Relaxed structures: SnS2

Superlattices of SnS2 and SnSe2 were built with (0001) interfaces. Each has n planes of S and then n of Se, and n was varied. Each stands free: its atoms and lattice relaxed, so the two kinds of layer share one in-plane lattice. The two pure crystals are given unstrained, in the same structure.

SnS2 (P63mc), relaxed in PBEsol+D3 (SIESTA) (doubtful: it relaxed to a cell whose proportions differ from the given one's by over 8%):
{"group": "P6_3mc", "cell": {"a": 3.657, "c": 11.297}, "sites": [["S", "2a", 0, 0, 0.1318], ["S", "2b", "1/3", "2/3", 0.3684], ["Sn", "2b", "1/3", "2/3", 0.9998]]}

SnSeS (P3m1), 2 + 2 superlattice, relaxed in HSE06+D3 (VASP):
{"group": "P3m1", "cell": {"a": 3.73, "c": 12.496}, "sites": [["S", "1a", 0, 0, 0.6233], ["S", "1c", "2/3", "1/3", 0.8768], ["Se", "1a", 0, 0, 0.1177], ["Se", "1b", "1/3", "2/3", 0.3823], ["Sn", "1b", "1/3", "2/3", 0.991], ["Sn", "1c", "2/3", "1/3", 0.509]]}

SnSeS (P3m1), 2 + 2 superlattice, relaxed in rev-vdW-DF2 (VASP):
{"group": "P3m1", "cell": {"a": 3.774, "c": 11.998}, "sites": [["S", "1a", 0, 0, 0.6318], ["S", "1c", "2/3", "1/3", 0.8683], ["Se", "1a", 0, 0, 0.1256], ["Se", "1b", "1/3", "2/3", 0.3745], ["Sn", "1b", "1/3", "2/3", 0.9901], ["Sn", "1c", "2/3", "1/3", 0.5097]]}

SnSeS (P3m1), 2 + 2 superlattice, relaxed in r2SCAN+D3(BJ) (VASP):
{"group": "P3m1", "cell": {"a": 3.743, "c": 12.174}, "sites": [["S", "1a", 0, 0, 0.6282], ["S", "1c", "2/3", "1/3", 0.8718], ["Se", "1a", 0, 0, 0.1212], ["Se", "1b", "1/3", "2/3", 0.3789], ["Sn", "1b", "1/3", "2/3", 0.99], ["Sn", "1c", "2/3", "1/3", 0.5099]]}

SnSeS (P3m1), 2 + 2 superlattice, relaxed in PBEsol+D3(BJ) (GPAW) (doubtful: it relaxed to a cell whose proportions differ from the given one's by over 8%):
{"group": "P3m1", "cell": {"a": 3.7, "c": 11.361}, "sites": [["S", "1a", 0, 0, 0.6377], ["S", "1c", "2/3", "1/3", 0.8626], ["Se", "1a", 0, 0, 0.1322], ["Se", "1b", "1/3", "2/3", 0.3679], ["Sn", "1b", "1/3", "2/3", 0.99], ["Sn", "1c", "2/3", "1/3", 0.5095]]}

SnSeS (P3m1), 2 + 2 superlattice, relaxed in PBEsol+D3 (SIESTA) (doubtful: it relaxed to a cell whose proportions differ from the given one's by over 8%):
{"group": "P3m1", "cell": {"a": 3.745, "c": 11.489}, "sites": [["S", "1a", 0, 0, 0.6384], ["S", "1c", "2/3", "1/3", 0.862], ["Se", "1a", 0, 0, 0.1307], ["Se", "1b", "1/3", "2/3", 0.3694], ["Sn", "1b", "1/3", "2/3", 0.9891], ["Sn", "1c", "2/3", "1/3", 0.5104]]}

SnSeS (P3m1), 4 + 4 superlattice, relaxed in HSE06+D3 (VASP):
{"group": "P3m1", "cell": {"a": 3.731, "c": 24.968}, "sites": [["S", "1a", 0, 0, 0.5661], ["S", "1a", 0, 0, 0.8072], ["S", "1b", "1/3", "2/3", 0.6935], ["S", "1c", "2/3", "1/3", 0.934], ["Se", "1a", 0, 0, 0.0546], ["Se", "1a", 0, 0, 0.3133], ["Se", "1b", "1/3", "2/3", 0.1859], ["Se", "1c", "2/3", "1/3", 0.4455], ["Sn", "1b", "1/3", "2/3", 0.5089], ["Sn", "1b", "1/3", "2/3", 0.9911], ["Sn", "1c", "2/3", "1/3", 0.2496], ["Sn", "1c", "2/3", "1/3", 0.7503]]}

SnSeS (P3m1), 4 + 4 superlattice, relaxed in rev-vdW-DF2 (VASP):
{"group": "P3m1", "cell": {"a": 3.774, "c": 23.99}, "sites": [["S", "1a", 0, 0, 0.5707], ["S", "1a", 0, 0, 0.8111], ["S", "1b", "1/3", "2/3", 0.6899], ["S", "1c", "2/3", "1/3", 0.9295], ["Se", "1a", 0, 0, 0.0581], ["Se", "1a", 0, 0, 0.3175], ["Se", "1b", "1/3", "2/3", 0.1815], ["Se", "1c", "2/3", "1/3", 0.442], ["Sn", "1b", "1/3", "2/3", 0.5096], ["Sn", "1b", "1/3", "2/3", 0.9903], ["Sn", "1c", "2/3", "1/3", 0.2494], ["Sn", "1c", "2/3", "1/3", 0.7504]]}

SnSeS (P3m1), 4 + 4 superlattice, relaxed in r2SCAN+D3(BJ) (VASP):
{"group": "P3m1", "cell": {"a": 3.743, "c": 24.346}, "sites": [["S", "1a", 0, 0, 0.569], ["S", "1a", 0, 0, 0.8093], ["S", "1b", "1/3", "2/3", 0.6916], ["S", "1c", "2/3", "1/3", 0.9311], ["Se", "1a", 0, 0, 0.0557], ["Se", "1a", 0, 0, 0.3153], ["Se", "1b", "1/3", "2/3", 0.1838], ["Se", "1c", "2/3", "1/3", 0.4443], ["Sn", "1b", "1/3", "2/3", 0.5098], ["Sn", "1b", "1/3", "2/3", 0.9901], ["Sn", "1c", "2/3", "1/3", 0.2495], ["Sn", "1c", "2/3", "1/3", 0.7504]]}

SnSeS (P3m1), 4 + 4 superlattice, relaxed in PBEsol+D3 (SIESTA) (doubtful: it relaxed to a cell whose proportions differ from the given one's by over 8%):
{"group": "P3m1", "cell": {"a": 3.745, "c": 22.973}, "sites": [["S", "1a", 0, 0, 0.5743], ["S", "1a", 0, 0, 0.8139], ["S", "1b", "1/3", "2/3", 0.687], ["S", "1c", "2/3", "1/3", 0.9261], ["Se", "1a", 0, 0, 0.0605], ["Se", "1a", 0, 0, 0.3206], ["Se", "1b", "1/3", "2/3", 0.1787], ["Se", "1c", "2/3", "1/3", 0.4397], ["Sn", "1b", "1/3", "2/3", 0.5102], ["Sn", "1b", "1/3", "2/3", 0.9896], ["Sn", "1c", "2/3", "1/3", 0.2495], ["Sn", "1c", "2/3", "1/3", 0.7502]]}

SnSe2 (P63mc), relaxed in HSE06+D3 (VASP):
{"group": "P6_3mc", "cell": {"a": 3.812, "c": 12.8}, "sites": [["Se", "2a", 0, 0, 0.1221], ["Se", "2b", "1/3", "2/3", 0.3779], ["Sn", "2b", "1/3", "2/3", 0]]}

SnSe2 (P63mc), relaxed in rev-vdW-DF2 (VASP):
{"group": "P6_3mc", "cell": {"a": 3.862, "c": 12.193}, "sites": [["Se", "2a", 0, 0, 0.1317], ["Se", "2b", "1/3", "2/3", 0.3685], ["Sn", "2b", "1/3", "2/3", 0.9998]]}

SnSe2 (P63mc), relaxed in PBEsol+D3(BJ) (GPAW) (doubtful: it relaxed to a cell whose proportions differ from the given one's by over 8%):
{"group": "P6_3mc", "cell": {"a": 3.788, "c": 11.437}, "sites": [["Se", "2a", 0, 0, 0.1395], ["Se", "2b", "1/3", "2/3", 0.3609], ["Sn", "2b", "1/3", "2/3", 0.9996]]}

SnSe2 (P63mc), relaxed in PBEsol+D3 (SIESTA) (doubtful: it relaxed to a cell whose proportions differ from the given one's by over 8%):
{"group": "P6_3mc", "cell": {"a": 3.84, "c": 11.564}, "sites": [["Se", "2a", 0, 0, 0.1388], ["Se", "2b", "1/3", "2/3", 0.3616], ["Sn", "2b", "1/3", "2/3", 0.9996]]}
